Relaxed structures: Cu2SnTe3

Films of Cu2SnTe3 with (010) faces were cut to different thicknesses. Each has the bulk's composition, and bare surfaces. The in-plane lattice was held at the bulk's, and all atoms relaxed.

Cu2SnTe3 (Imm2), relaxed in WC (SIESTA):
{"group": "Imm2", "cell": {"a": 4.395, "b": 13.006, "c": 6.046}, "sites": [["Cu", "4d", 0, 0.3298, 0.9985], ["Sn", "2a", 0, 0, 0.0274], ["Te", "2b", 0, 0.5, 0.219], ["Te", "4d", 0, 0.1814, 0.281]]}

The (010) surface of Cu2SnTe3 (Imm2), 6.4 Å film, relaxed in r2SCAN (our DFT code):
6
Lattice="6.0816 0 0 0 4.3623 0 0 0 17.6728" pbc="T T F"
Te 1.317 2.181 6.426
Cu 0.259 0 7.118
Te 4.5 0 8.836
Sn 2.654 2.181 8.836
Cu 0.259 0 10.554
Te 1.317 2.181 11.246

The (010) surface of Cu2SnTe3 (Imm2), 6.4 Å film, relaxed in PBEsol (our DFT code):
6
Lattice="6.0243 0 0 0 4.3237 0 0 0 17.6728" pbc="T T F"
Te 1.298 2.162 6.418
Cu 0.261 0 7.126
Te 4.472 0 8.836
Sn 2.617 2.162 8.836
Cu 0.261 0 10.547
Te 1.298 2.162 11.255

The (010) surface of Cu2SnTe3 (Imm2), 6.4 Å film, relaxed in r2SCAN+SOC (our DFT code):
6
Lattice="6.0827 0 0 0 4.3672 0 0 0 17.6728" pbc="T T F"
Te 1.314 2.184 6.423
Cu 0.26 0 7.115
Te 4.505 0 8.836
Sn 2.655 2.184 8.836
Cu 0.26 0 10.557
Te 1.314 2.184 11.25

The (010) surface of Cu2SnTe3 (Imm2), 6.4 Å film, relaxed in WC (SIESTA):
6
Lattice="6.0443 0 0 0 4.3957 0 0 0 17.6728" pbc="T T F"
Te 1.313 2.198 6.386
Cu 0.275 0 7.123
Te 4.458 0 8.836
Sn 2.611 2.198 8.836
Cu 0.275 0 10.55
Te 1.313 2.198 11.287

The (010) surface of Cu2SnTe3 (Imm2), 12.9 Å film, relaxed in r2SCAN (our DFT code):
12
Lattice="6.0816 0 0 0 4.3623 0 0 0 24.1143" pbc="T T F"
Te 1.396 2.181 6.394
Cu 0.358 0 7.113
Te 4.617 0 8.849
Sn 2.765 2.181 8.781
Cu 5.991 0 11.041
Te 1.261 2.181 11.137
Te 4.302 0 12.977
Cu 2.95 2.181 13.073
Sn 5.806 0 15.334
Te 1.576 2.181 15.265
Cu 3.398 2.181 17.001
Te 4.437 0 17.721

The (010) surface of Cu2SnTe3 (Imm2), 12.9 Å film, relaxed in PBEsol (our DFT code):
12
Lattice="6.0243 0 0 0 4.3237 0 0 0 24.1143" pbc="T T F"
Te 1.378 2.162 6.413
Cu 0.368 0 7.152
Sn 2.733 2.162 8.806
Te 4.592 0 8.88
Cu 5.931 0 11.049
Te 1.231 2.162 11.165
Te 4.243 0 12.949
Cu 2.919 2.162 13.066
Te 1.58 2.162 15.234
Sn 5.745 0 15.308
Cu 3.381 2.162 16.962
Te 4.39 0 17.701

The (010) surface of Cu2SnTe3 (Imm2), 12.9 Å film, relaxed in r2SCAN+SOC (our DFT code):
12
Lattice="6.0827 0 0 0 4.3672 0 0 0 24.1143" pbc="T T F"
Te 1.393 2.184 6.388
Cu 0.359 0 7.111
Te 4.619 0 8.848
Sn 2.766 2.184 8.778
Cu 5.994 0 11.04
Te 1.26 2.184 11.139
Te 4.302 0 12.975
Cu 2.953 2.184 13.074
Sn 5.807 0 15.336
Te 1.578 2.184 15.266
Cu 3.4 2.184 17.004
Te 4.434 0 17.726

The (010) surface of Cu2SnTe3 (Imm2), 12.9 Å film, relaxed in WC (SIESTA):
12
Lattice="6.0443 0 0 0 4.3957 0 0 0 24.1143" pbc="T T F"
Te 1.402 2.198 6.342
Cu 0.38 0 7.099
Te 4.591 0 8.849
Sn 2.734 2.198 8.773
Cu 5.957 0 11.04
Te 1.224 2.198 11.155
Te 4.246 0 12.959
Cu 2.935 2.198 13.075
Sn 5.756 0 15.342
Te 1.569 2.198 15.265
Cu 3.403 2.198 17.016
Te 4.424 0 17.772

The (010) surface of Cu2SnTe3 (Imm2), 19.3 Å film, relaxed in r2SCAN (our DFT code):
18
Lattice="6.0816 0 0 0 4.3623 0 0 0 30.5558" pbc="T T F"
Te 1.427 2.181 6.371
Cu 0.388 0 7.085
Te 4.644 0 8.817
Sn 2.794 2.181 8.761
Cu 6.018 0 11.004
Te 1.289 2.181 11.119
Te 4.335 0 12.947
Cu 2.979 2.181 13.06
Sn 5.861 0 15.278
Te 1.638 2.181 15.278
Cu 2.979 2.181 17.496
Te 4.335 0 17.609
Te 1.289 2.181 19.437
Cu 6.018 0 19.552
Te 4.644 0 21.739
Sn 2.794 2.181 21.795
Cu 0.388 0 23.471
Te 1.427 2.181 24.184

The (010) surface of Cu2SnTe3 (Imm2), 19.3 Å film, relaxed in PBEsol (our DFT code):
18
Lattice="6.0243 0 0 0 4.3237 0 0 0 30.5558" pbc="T T F"
Te 1.41 2.162 6.42
Cu 0.398 0 7.151
Sn 2.761 2.162 8.816
Te 4.618 0 8.873
Cu 5.959 0 11.036
Te 1.259 2.162 11.177
Te 4.279 0 12.946
Cu 2.95 2.162 13.079
Sn 5.806 0 15.278
Te 1.649 2.162 15.278
Cu 2.95 2.162 17.477
Te 4.279 0 17.61
Te 1.259 2.162 19.379
Cu 5.959 0 19.519
Te 4.618 0 21.683
Sn 2.761 2.162 21.74
Cu 0.398 0 23.405
Te 1.41 2.162 24.136

The (010) surface of Cu2SnTe3 (Imm2), 19.3 Å film, relaxed in r2SCAN+SOC (our DFT code):
18
Lattice="6.0827 0 0 0 4.3672 0 0 0 30.5558" pbc="T T F"
Te 1.424 2.184 6.366
Cu 0.388 0 7.081
Te 4.646 0 8.815
Sn 2.794 2.184 8.758
Cu 6.021 0 11.002
Te 1.288 2.184 11.12
Te 4.334 0 12.943
Cu 2.981 2.184 13.059
Sn 5.863 0 15.278
Te 1.641 2.184 15.278
Cu 2.981 2.184 17.496
Te 4.334 0 17.612
Te 1.288 2.184 19.436
Cu 6.021 0 19.554
Te 4.646 0 21.741
Sn 2.794 2.184 21.798
Cu 0.388 0 23.475
Te 1.424 2.184 24.19

The (010) surface of Cu2SnTe3 (Imm2), 19.3 Å film, relaxed in WC (SIESTA):
18
Lattice="6.0443 0 0 0 4.3957 0 0 0 30.5558" pbc="T T F"
Te 1.437 2.198 6.318
Cu 0.413 0 7.066
Te 4.618 0 8.809
Sn 2.763 2.198 8.752
Cu 5.986 0 10.994
Te 1.253 2.198 11.136
Te 4.284 0 12.923
Cu 2.968 2.198 13.056
Sn 5.821 0 15.278
Te 1.641 2.198 15.278
Cu 2.968 2.198 17.499
Te 4.284 0 17.632
Te 1.253 2.198 19.42
Cu 5.986 0 19.562
Te 4.618 0 21.747
Sn 2.763 2.198 21.804
Cu 0.413 0 23.49
Te 1.437 2.198 24.238
